Relaxed structures: Mo3VTe8

In Mo3VTe8, one Te atom in 24 (site 3 of 4) was replaced by Se or Sb. All runs used one cell of 36 atoms, in which the atoms and the lattice relaxed.

Mo3VTe8 (P-6m2), spin-polarized, relaxed in optPBE-vdW (VASP):
{"group": "P-6m2", "cell": {"a": 3.597, "c": 28.909}, "sites": [["Mo", "1c", "1/3", "2/3", 0], ["Mo", "2i", "2/3", "1/3", 0.2505], ["Te", "2h", "1/3", "2/3", 0.1879], ["Te", "2h", "1/3", "2/3", 0.3132], ["Te", "2i", "2/3", "1/3", 0.0627], ["Te", "2i", "2/3", "1/3", 0.4389], ["V", "1d", "1/3", "2/3", 0.5]]}

Se substituting for Te (site 3 of 4) in Mo3VTe8 (P-6m2), 1 in 24, spin-polarized, relaxed in r2SCAN+rVV10 (our DFT code):
{"group": "P31m", "cell": {"a": 6.141, "c": 28.201}, "sites": [["Mo", "1a", 0, 0, 0.0008], ["Mo", "2b", "1/3", "2/3", 0.0012], ["Mo", "3c", 0, 0.3231, 0.2487], ["Mo", "3c", 0, 0.3334, 0.7498], ["Se", "1a", 0, 0, 0.1922], ["Te", "1a", 0, 0, 0.3147], ["Te", "1a", 0, 0, 0.6862], ["Te", "1a", 0, 0, 0.8134], ["Te", "2b", "1/3", "2/3", 0.1857], ["Te", "2b", "1/3", "2/3", 0.3114], ["Te", "2b", "1/3", "2/3", 0.6862], ["Te", "2b", "1/3", "2/3", 0.8134], ["Te", "3c", 0, 0.3323, 0.0647], ["Te", "3c", 0, 0.3332, 0.5615], ["Te", "3c", 0, 0.3337, 0.4374], ["Te", "3c", 0, 0.3338, 0.9375], ["V", "1a", 0, 0, 0.4994], ["V", "2b", "1/3", "2/3", 0.4995]]}

Se substituting for Te (site 3 of 4) in Mo3VTe8 (P-6m2), 1 in 24, spin-polarized, relaxed in rVV10 (our DFT code):
{"group": "P31m", "cell": {"a": 6.235, "c": 28.232}, "sites": [["Mo", "1a", 0, 0, 0.0013], ["Mo", "2b", "1/3", "2/3", 0.0017], ["Mo", "3c", 0, 0.3229, 0.2483], ["Mo", "3c", 0, 0.3335, 0.7499], ["Se", "1a", 0, 0, 0.1909], ["Te", "1a", 0, 0, 0.3155], ["Te", "1a", 0, 0, 0.6852], ["Te", "1a", 0, 0, 0.8144], ["Te", "2b", "1/3", "2/3", 0.1845], ["Te", "2b", "1/3", "2/3", 0.312], ["Te", "2b", "1/3", "2/3", 0.6852], ["Te", "2b", "1/3", "2/3", 0.8145], ["Te", "3c", 0, 0.3321, 0.0661], ["Te", "3c", 0, 0.3332, 0.562], ["Te", "3c", 0, 0.3338, 0.4364], ["Te", "3c", 0, 0.3338, 0.9369], ["V", "1a", 0, 0, 0.4991], ["V", "2b", "1/3", "2/3", 0.4993]]}

Se substituting for Te (site 3 of 4) in Mo3VTe8 (P-6m2), 1 in 24, spin-polarized, relaxed in optPBE-vdW (VASP):
{"group": "P31m", "cell": {"a": 6.211, "c": 28.832}, "sites": [["Mo", "1a", 0, 0, 0.001], ["Mo", "2b", "1/3", "2/3", 0.0013], ["Mo", "3c", 0, 0.3232, 0.2487], ["Mo", "3c", 0, 0.3334, 0.7497], ["Se", "1a", 0, 0, 0.1927], ["Te", "1a", 0, 0, 0.3141], ["Te", "1a", 0, 0, 0.6867], ["Te", "1a", 0, 0, 0.8126], ["Te", "2b", "1/3", "2/3", 0.1863], ["Te", "2b", "1/3", "2/3", 0.3108], ["Te", "2b", "1/3", "2/3", 0.6867], ["Te", "2b", "1/3", "2/3", 0.8127], ["Te", "3c", 0, 0.3325, 0.0642], ["Te", "3c", 0, 0.3332, 0.5608], ["Te", "3c", 0, 0.3336, 0.4381], ["Te", "3c", 0, 0.3337, 0.9382], ["V", "1a", 0, 0, 0.4994], ["V", "2b", "1/3", "2/3", 0.4995]]}

Sb substituting for Te (site 3 of 4) in Mo3VTe8 (P-6m2), 1 in 24, spin-polarized, relaxed in r2SCAN+rVV10 (our DFT code):
{"group": "P31m", "cell": {"a": 6.171, "c": 27.885}, "sites": [["Mo", "1a", 0, 0, 0.0035], ["Mo", "2b", "1/3", "2/3", 0.0039], ["Mo", "3c", 0, 0.3333, 0.7509], ["Mo", "3c", 0, 0.3369, 0.2468], ["Sb", "1a", 0, 0, 0.1833], ["Te", "1a", 0, 0, 0.3097], ["Te", "1a", 0, 0, 0.6867], ["Te", "1a", 0, 0, 0.8149], ["Te", "2b", "1/3", "2/3", 0.1834], ["Te", "2b", "1/3", "2/3", 0.3116], ["Te", "2b", "1/3", "2/3", 0.6867], ["Te", "2b", "1/3", "2/3", 0.8149], ["Te", "3c", 0, 0.3313, 0.0676], ["Te", "3c", 0, 0.333, 0.4359], ["Te", "3c", 0, 0.3335, 0.561], ["Te", "3c", 0, 0.334, 0.9396], ["V", "1a", 0, 0, 0.4986], ["V", "2b", "1/3", "2/3", 0.4984]]}

Sb substituting for Te (site 3 of 4) in Mo3VTe8 (P-6m2), 1 in 24, spin-polarized, relaxed in rVV10 (our DFT code):
{"group": "P31m", "cell": {"a": 6.266, "c": 27.976}, "sites": [["Mo", "1a", 0, 0, 0.0026], ["Mo", "2b", "1/3", "2/3", 0.0031], ["Mo", "3c", 0, 0.3333, 0.7501], ["Mo", "3c", 0, 0.3372, 0.2486], ["Sb", "1a", 0, 0, 0.184], ["Te", "1a", 0, 0, 0.3121], ["Te", "1a", 0, 0, 0.6851], ["Te", "1a", 0, 0, 0.815], ["Te", "2b", "1/3", "2/3", 0.1842], ["Te", "2b", "1/3", "2/3", 0.3142], ["Te", "2b", "1/3", "2/3", 0.6851], ["Te", "2b", "1/3", "2/3", 0.815], ["Te", "3c", 0, 0.3314, 0.0677], ["Te", "3c", 0, 0.3329, 0.4353], ["Te", "3c", 0, 0.3335, 0.5615], ["Te", "3c", 0, 0.3339, 0.9379], ["V", "1a", 0, 0, 0.4984], ["V", "2b", "1/3", "2/3", 0.4983]]}

Sb substituting for Te (site 3 of 4) in Mo3VTe8 (P-6m2), 1 in 24, spin-polarized, relaxed in optPBE-vdW (VASP):
{"group": "P31m", "cell": {"a": 6.24, "c": 28.521}, "sites": [["Mo", "1a", 0, 0, 0.0037], ["Mo", "2b", "1/3", "2/3", 0.0041], ["Mo", "3c", 0, 0.3333, 0.7508], ["Mo", "3c", 0, 0.3364, 0.2468], ["Sb", "1a", 0, 0, 0.1836], ["Te", "1a", 0, 0, 0.3092], ["Te", "1a", 0, 0, 0.6873], ["Te", "1a", 0, 0, 0.8142], ["Te", "2b", "1/3", "2/3", 0.184], ["Te", "2b", "1/3", "2/3", 0.311], ["Te", "2b", "1/3", "2/3", 0.6873], ["Te", "2b", "1/3", "2/3", 0.8142], ["Te", "3c", 0, 0.3316, 0.0672], ["Te", "3c", 0, 0.3331, 0.4366], ["Te", "3c", 0, 0.3334, 0.5603], ["Te", "3c", 0, 0.3338, 0.9404], ["V", "1a", 0, 0, 0.4985], ["V", "2b", "1/3", "2/3", 0.4984]]}
